Relaxed structures: Ni3Ge2

Films of Ni3Ge2 with (0001) faces were cut to different thicknesses. Each has the bulk's composition, and bare surfaces. The in-plane lattice was held at the bulk's, and all atoms relaxed.

The (0001) surface of Ni3Ge2 (R-3m), 6.1 Å film, relaxed in r2SCAN:
10
Lattice="4.9368 0 0 -2.4684 4.2754 0 0 0 17.3665" pbc="T T F"
Ge 0 2.85 6.428
Ni 1.234 0.713 6.82
Ni 3.703 0.713 6.82
Ni 2.468 2.85 6.82
Ge 0 0 8.683
Ge 2.468 1.425 8.683
Ni 1.234 0.713 10.546
Ni 3.703 0.713 10.546
Ni 2.468 2.85 10.546
Ge 0 2.85 10.939

The (0001) surface of Ni3Ge2 (R-3m), 6.1 Å film, relaxed in PBEsol:
10
Lattice="4.9274 0 0 -2.4637 4.2672 0 0 0 17.3665" pbc="T T F"
Ge 0 2.845 6.457
Ni 1.232 0.711 6.82
Ni 3.696 0.711 6.82
Ni 2.464 2.845 6.82
Ge 0 0 8.683
Ge 2.464 1.422 8.683
Ni 1.232 0.711 10.546
Ni 3.696 0.711 10.546
Ni 2.464 2.845 10.546
Ge 0 2.845 10.909

The (0001) surface of Ni3Ge2 (R-3m), 6.1 Å film, relaxed in r2SCAN+rVV10:
10
Lattice="4.9217 0 0 -2.4609 4.2623 0 0 0 17.3665" pbc="T T F"
Ge 0 2.842 6.434
Ni 1.23 0.71 6.822
Ni 3.691 0.71 6.822
Ni 2.461 2.842 6.822
Ge 0 0 8.683
Ge 2.461 1.421 8.683
Ni 1.23 0.71 10.545
Ni 3.691 0.71 10.545
Ni 2.461 2.842 10.545
Ge 0 2.842 10.932

The (0001) surface of Ni3Ge2 (R-3m), 18.3 Å film, relaxed in r2SCAN:
30
Lattice="4.9368 0 0 -2.4684 4.2754 0 0 0 29.5729" pbc="T T F"
Ge 0 2.85 6.402
Ni 1.239 0.716 6.801
Ni 3.697 0.716 6.801
Ni 2.468 2.844 6.801
Ge 0 0 8.638
Ge 2.468 1.425 8.682
Ni 1.218 0.703 10.577
Ni 3.719 0.703 10.577
Ni 2.468 2.869 10.577
Ge 0 2.85 10.871
Ge 2.468 1.425 12.582
Ni 0 1.406 12.861
Ni -1.251 3.573 12.861
Ni 1.251 3.573 12.861
Ge 0 2.85 14.748
Ge 0 0 14.825
Ni 0 1.445 16.712
Ni -1.217 3.553 16.712
Ni 1.217 3.553 16.712
Ge 2.468 1.425 16.991
Ge 0 0 18.702
Ni -1.218 2.147 18.996
Ni 1.218 2.147 18.996
Ni 0 4.256 18.996
Ge 2.468 1.425 20.891
Ge 0 2.85 20.934
Ni 2.468 0.006 22.772
Ni 1.239 2.135 22.772
Ni 3.697 2.135 22.772
Ge 0 0 23.171

The (0001) surface of Ni3Ge2 (R-3m), 18.3 Å film, relaxed in PBEsol:
30
Lattice="4.9274 0 0 -2.4637 4.2672 0 0 0 29.5729" pbc="T T F"
Ge 0 2.845 6.475
Ni 1.237 0.714 6.835
Ni 3.691 0.714 6.835
Ni 2.464 2.839 6.835
Ge 0 0 8.675
Ge 2.464 1.422 8.715
Ni 1.216 0.702 10.609
Ni 3.712 0.702 10.609
Ni 2.464 2.863 10.609
Ge 0 2.845 10.871
Ge 2.464 1.422 12.617
Ni 0 1.403 12.864
Ni -1.249 3.566 12.864
Ni 1.249 3.566 12.864
Ge 0 2.845 14.75
Ge 0 0 14.823
Ni 0 1.442 16.709
Ni -1.215 3.546 16.709
Ni 1.215 3.546 16.709
Ge 2.464 1.422 16.956
Ge 0 0 18.702
Ni -1.216 2.143 18.964
Ni 1.216 2.143 18.964
Ni 0 4.249 18.964
Ge 2.464 1.422 20.858
Ge 0 2.845 20.898
Ni 2.464 0.005 22.738
Ni 1.237 2.131 22.738
Ni 3.691 2.131 22.738
Ge 0 0 23.098

The (0001) surface of Ni3Ge2 (R-3m), 18.3 Å film, relaxed in r2SCAN+rVV10:
30
Lattice="4.9217 0 0 -2.4609 4.2623 0 0 0 29.5729" pbc="T T F"
Ge 0 2.842 6.435
Ni 1.236 0.713 6.827
Ni 3.686 0.713 6.827
Ni 2.461 2.836 6.827
Ge 0 0 8.664
Ge 2.461 1.421 8.707
Ni 1.214 0.701 10.598
Ni 3.708 0.701 10.598
Ni 2.461 2.86 10.598
Ge 0 2.842 10.878
Ge 2.461 1.421 12.601
Ni 0 1.401 12.866
Ni -1.247 3.562 12.866
Ni 1.247 3.562 12.866
Ge 0 2.842 14.749
Ge 0 0 14.824
Ni 0 1.44 16.707
Ni -1.214 3.542 16.707
Ni 1.214 3.542 16.707
Ge 2.461 1.421 16.972
Ge 0 0 18.695
Ni -1.214 2.141 18.975
Ni 1.214 2.141 18.975
Ni 0 4.243 18.975
Ge 2.461 1.421 20.866
Ge 0 2.842 20.909
Ni 2.461 0.006 22.746
Ni 1.236 2.128 22.746
Ni 3.686 2.128 22.746
Ge 0 0 23.138
